Computed properties of Li2YSbTeSe3 (Pm)

Li2YSbTeSe3 was built from Li2YSbTe4 (P2/m) by replacing 75% of the Te by Se in an ordered pattern.

How was it computed?
Our DFT code relaxed the cell in r2SCAN, with our DFT code's soft PAW datasets, plane waves to 500 eV, Gaussian smearing of 0.02 eV. That geometry also served for the hybrid HSE06 (our DFT code). A copy was also relaxed with PBEsol (our DFT code).

Computing times, on virtual CPUs of a shared AMD EPYC server
Method | k-points | One run
r2SCAN (our DFT code) | 4×7×4 | 1.7 min on 1 CPU
PBEsol (our DFT code) | 4×7×4 | 46 s on 1 CPU
rMGGAC (VASP) | 4×7×4 | not given
HSE06 (our DFT code) | 2×4×2 | 72 s on 1 CPU
One run is the wall time to compute the 8-atom cell from scratch, at fixed geometry with those k-points, plus any analysis of its bands, orbitals and charges, which differs between methods.

Spin-orbit coupling is left out of the properties listed below, though the crystal holds Sb and Te.

Where are the atoms?
The crystal is monoclinic (Pm). Its primitive cell in JSON:
{"lattice_angstrom": [[7.0526, 0.0, 0.0153], [0.0, 4.1265, 0.0], [-2.3924, 0.0, 6.8314]], "species": ["Li", "Li", "Y", "Sb", "Te", "Se", "Se", "Se"], "fractional": [[0.0232, 0.0, 0.0577], [0.9837, 0.5, 0.4545], [0.5119, 0.5, 0.0083], [0.5032, 0.0, 0.5143], [0.2262, 0.0, 0.737], [0.7526, 0.0, 0.2369], [0.257, 0.5, 0.2466], [0.7422, 0.5, 0.7447]]}

What is known of its stability?
At 0 K, r2SCAN finds it unstable, with imaginary vibration at the zone centre (down to 29i cm⁻¹). Its r2SCAN energy of mixing from Li2YSbTe4 and Li2YSbSe4 in the P2/m structure is +20 meV/atom.

What does the calculation predict?
Property | Method and value
Band gap (eV) | r2SCAN gives 1.26, HSE06 gives 1.49, PBEsol gives 0.86
Formation energy (eV/atom) | r2SCAN gives −1.234, PBEsol gives −1.084
Volume per atom (Å³) | r2SCAN gives 24.87, PBEsol gives 23.68
Harmonic-mean electron mass (m_e) | r2SCAN gives 0.336, PBEsol gives 0.314

In r2SCAN the gap is indirect; the valence edge is mainly Se p and Te p; the conduction edge is mainly Sb p.